Crystal record: Be2Ge2AsP3 (Pm)

Be2Ge2AsP3 was built from BeGeAs2 (R3m; itself made from AlAs by substitution) by replacing 75% of the As by P in an ordered pattern.

We optimised the atoms and lattice with plane-wave PBE in GPAW, keeping the symmetry. For comparison we relaxed it with the machine-learned potential PET-OMat-S.

Computing times, on virtual CPUs of a shared server
Method | k-points | One run
PBE (GPAW) | 9×6×6 | 80 s on 2 CPUs
PET-OMat-S | n/a | under 1 s on 1 CPU
One run is the wall time to compute the 8-atom cell from scratch, at fixed geometry with those k-points, plus any analysis of its bands, orbitals and charges, which differs between methods.

The formation energy's elemental references include orthorhombic P.

data_Be2Ge2AsP3
_symmetry_space_group_name_H-M 'Pm'
_symmetry_Int_Tables_number 6
_cell_length_a 6.479
_cell_length_b 3.741
_cell_length_c 6.485
_cell_angle_alpha 90
_cell_angle_beta 109.45
_cell_angle_gamma 90
loop_
_atom_site_label
_atom_site_fract_x
_atom_site_fract_y
_atom_site_fract_z
Be1 0.5055 0.5 0.0193
Be2 0.0126 0 0.036
Ge1 0.4872 0 0.4734
Ge2 0.9951 0.5 0.4724
P1 0.3656 0 0.0963
P2 0.8652 0.5 0.0968
As1 0.8871 0 0.6588
P3 0.3816 0.5 0.6469

Method | Band gap (eV) | Formation energy (eV/atom) | Volume per atom (Å³) | Bulk modulus (GPa)
PBE | 0.07 | −0.202 | 18.53 | n/a
PET-OMat-S | n/a | −0.198 | 18.44 | 74

The PBE gap is so narrow that the bands may be crossed or inverted.

At 0 K, PET-OMat-S finds no imaginary vibration in a supercell of 64 atoms.